Monoclinic In2NbSbO8 from first principles

This crystal was built from InNbO4 (P2/c) by replacing 50% of the Nb by Ta in an ordered pattern, then replacing Ta by Sb.

Method
PBEsol: plane-wave DFT (Quantum ESPRESSO), gave the structure
G0W0@PBE: many-body GW (VASP), at the PBEsol geometry
CHGNet 0.3.0: machine-learned potential, relaxed for itself

Computing times, on virtual CPUs of a shared Intel Xeon server
Method | k-points | One run
PBEsol (Quantum ESPRESSO) | 5×5×5 | 2.2 min on 4 CPUs
LAK (VASP) | 5×5×5 | not given
HSE06 (VASP) | 3×3×3 | not given
G0W0@PBE (VASP) | 3×2×2 | not given
CHGNet 0.3.0 | n/a | under 1 s on 1 CPU
One run is the wall time to compute the 12-atom cell from scratch, at fixed geometry with those k-points, plus any analysis of its bands, orbitals and charges, which differs between methods.

The G0W0@PBE gap is rough, as its k-mesh is coarse. Spin-orbit coupling is left out of the properties listed below, though the crystal holds Sb.

Structure
The crystal is monoclinic (P2). Its primitive cell in extended XYZ format, in Å:
12
Lattice="-0.1191 4.8444 0 0 0 5.7728 5.1725 -0.0229 0" pbc="T T T"
O 2.032 1.275 2.191
O 0.435 3.558 2.191
O 2.961 3.593 3.517
O 4.679 1.217 3.517
O 2.24 1.038 5.196
O 0.227 3.795 5.196
O 2.807 3.782 0.563
O 4.833 1.028 0.563
Sb 3.879 -0.017 4.805
Nb 1.293 -0.006 1.052
In 3.82 2.405 1.886
In 1.234 2.416 3.961

Stability
At 0 K, CHGNet 0.3.0 finds no imaginary vibration in a supercell of 48 atoms.

Properties
Property | Method and value
Band gap (eV) | PBEsol gives 2.49, G0W0@PBE gives 4.03
Formation energy (eV/atom) | PBEsol gives −1.946
Volume per atom (Å³) | PBEsol gives 12.05, CHGNet 0.3.0 gives 12.62
Bulk modulus (GPa) | CHGNet 0.3.0 gives 128
Harmonic-mean electron mass (m_e) | PBEsol gives 0.368

In PBEsol the gap is nearly direct; the valence edge is mainly O p; the conduction edge is mainly O s, In s and Sb s.